Relaxed structures: TiNbSi2As2

In TiNbSi2As2, every Si atom was replaced by Ga, Sn or Pb. Each began in the structure of TiNbSi2As2, and the atoms and the lattice relaxed within its symmetry.

TiNbSi2As2 (P4mm), relaxed in PBEsol (our DFT code):
{"group": "P4mm", "cell": {"a": 3.456, "c": 7.822}, "sites": [["As", "1a", 0, 0, 0.3474], ["As", "1b", 0.5, 0.5, 0.1245], ["Nb", "1b", 0.5, 0.5, 0.4855], ["Si", "2c", 0, 0.5, 0.7456], ["Ti", "1a", 0, 0, 0.0006]]}

TiNbSi2As2 (P4mm), relaxed in TM (VASP):
{"group": "P4mm", "cell": {"a": 3.452, "c": 7.841}, "sites": [["As", "1a", 0, 0, 0.3464], ["As", "1b", 0.5, 0.5, 0.126], ["Nb", "1b", 0.5, 0.5, 0.4854], ["Si", "2c", 0, 0.5, 0.7453], ["Ti", "1a", 0, 0, 0.0006]]}

TiNbSi2As2 (P4mm), relaxed in HSEsol (our DFT code):
{"group": "P4mm", "cell": {"a": 3.441, "c": 7.78}, "sites": [["As", "1a", 0, 0, 0.3468], ["As", "1b", 0.5, 0.5, 0.1252], ["Nb", "1b", 0.5, 0.5, 0.485], ["Si", "2c", 0, 0.5, 0.7457], ["Ti", "1a", 0, 0, 0.0009]]}

TiNbSi2As2 (P4mm), relaxed in HSE06 (our DFT code):
{"group": "P4mm", "cell": {"a": 3.464, "c": 7.832}, "sites": [["As", "1a", 0, 0, 0.3472], ["As", "1b", 0.5, 0.5, 0.1254], ["Nb", "1b", 0.5, 0.5, 0.4853], ["Si", "2c", 0, 0.5, 0.7453], ["Ti", "1a", 0, 0, 0.0008]]}

TiNbGa2As2 (P4mm), relaxed in PBEsol (our DFT code):
{"group": "P4mm", "cell": {"a": 3.548, "c": 7.86}, "sites": [["As", "1a", 0, 0, 0.3618], ["As", "1b", 0.5, 0.5, 0.108], ["Ga", "2c", 0, 0.5, 0.7431], ["Nb", "1b", 0.5, 0.5, 0.4712], ["Ti", "1a", 0, 0, 0.022]]}

TiNbGa2As2 (P4mm), relaxed in TM (VASP):
{"group": "P4mm", "cell": {"a": 3.554, "c": 7.859}, "sites": [["As", "1a", 0, 0, 0.3628], ["As", "1b", 0.5, 0.5, 0.1094], ["Ga", "2c", 0, 0.5, 0.7415], ["Nb", "1b", 0.5, 0.5, 0.4715], ["Ti", "1a", 0, 0, 0.0226]]}

TiNbGa2As2 (P4mm), relaxed in HSE06 (our DFT code):
{"group": "P4mm", "cell": {"a": 3.572, "c": 7.895}, "sites": [["As", "1a", 0, 0, 0.3644], ["As", "1b", 0.5, 0.5, 0.1014], ["Ga", "2c", 0, 0.5, 0.741], ["Nb", "1b", 0.5, 0.5, 0.4739], ["Ti", "1a", 0, 0, 0.0276]]}

TiNbSn2As2 (P4mm), relaxed in PBEsol (our DFT code):
{"group": "P4mm", "cell": {"a": 3.803, "c": 8.046}, "sites": [["As", "1a", 0, 0, 0.3489], ["As", "1b", 0.5, 0.5, 0.1277], ["Nb", "1b", 0.5, 0.5, 0.4628], ["Sn", "2c", 0, 0.5, 0.7434], ["Ti", "1a", 0, 0, 0.023]]}

TiNbSn2As2 (P4mm), relaxed in HSE06 (our DFT code):
{"group": "P4mm", "cell": {"a": 3.809, "c": 8.093}, "sites": [["As", "1a", 0, 0, 0.3476], ["As", "1b", 0.5, 0.5, 0.1296], ["Nb", "1b", 0.5, 0.5, 0.4624], ["Sn", "2c", 0, 0.5, 0.7426], ["Ti", "1a", 0, 0, 0.0245]]}

TiNbPb2As2 (P4mm), unstable to distortion according to a learned potential, relaxed in PBEsol (our DFT code):
{"group": "P4mm", "cell": {"a": 3.926, "c": 8.118}, "sites": [["As", "1a", 0, 0, 0.3521], ["As", "1b", 0.5, 0.5, 0.1262], ["Nb", "1b", 0.5, 0.5, 0.4539], ["Pb", "2c", 0, 0.5, 0.7423], ["Ti", "1a", 0, 0, 0.0325]]}

TiNbPb2As2 (P4mm), unstable to distortion according to a learned potential, relaxed in TM (VASP):
{"group": "P4mm", "cell": {"a": 3.931, "c": 8.128}, "sites": [["As", "1a", 0, 0, 0.3534], ["As", "1b", 0.5, 0.5, 0.1248], ["Nb", "1b", 0.5, 0.5, 0.4537], ["Pb", "2c", 0, 0.5, 0.742], ["Ti", "1a", 0, 0, 0.0333]]}

TiNbPb2As2 (P4mm), unstable to distortion according to a learned potential, relaxed in HSEsol (our DFT code):
{"group": "P4mm", "cell": {"a": 3.891, "c": 8.099}, "sites": [["As", "1a", 0, 0, 0.3498], ["As", "1b", 0.5, 0.5, 0.1284], ["Nb", "1b", 0.5, 0.5, 0.4557], ["Pb", "2c", 0, 0.5, 0.742], ["Ti", "1a", 0, 0, 0.0313]]}

TiNbPb2As2 (P4mm), unstable to distortion according to a learned potential, relaxed in HSE06 (our DFT code):
{"group": "P4mm", "cell": {"a": 3.929, "c": 8.164}, "sites": [["As", "1a", 0, 0, 0.3505], ["As", "1b", 0.5, 0.5, 0.1284], ["Nb", "1b", 0.5, 0.5, 0.4547], ["Pb", "2c", 0, 0.5, 0.7413], ["Ti", "1a", 0, 0, 0.033]]}

TiNbGa2As2 (P4mm), held on the lattice of TiNbSi2As2, relaxed in r2SCAN (our DFT code):
{"group": "P4mm", "cell": {"a": 3.483, "c": 7.881}, "sites": [["As", "1a", 0, 0, 0.3594], ["As", "1b", 0.5, 0.5, 0.1085], ["Ga", "2c", 0, 0.5, 0.7438], ["Nb", "1b", 0.5, 0.5, 0.4725], ["Ti", "1a", 0, 0, 0.0212]]}

TiNbGa2As2 (P4mm), held on the lattice of TiNbSi2As2, relaxed in PBEsol (our DFT code):
{"group": "P4mm", "cell": {"a": 3.456, "c": 7.822}, "sites": [["As", "1a", 0, 0, 0.3576], ["As", "1b", 0.5, 0.5, 0.1114], ["Ga", "2c", 0, 0.5, 0.7443], ["Nb", "1b", 0.5, 0.5, 0.4717], ["Ti", "1a", 0, 0, 0.0199]]}

TiNbGa2As2 (P4mm), held on the lattice of TiNbSi2As2, relaxed in HSE06 (our DFT code):
{"group": "P4mm", "cell": {"a": 3.464, "c": 7.833}, "sites": [["As", "1a", 0, 0, 0.3588], ["As", "1b", 0.5, 0.5, 0.1083], ["Ga", "2c", 0, 0.5, 0.7433], ["Nb", "1b", 0.5, 0.5, 0.4726], ["Ti", "1a", 0, 0, 0.0229]]}
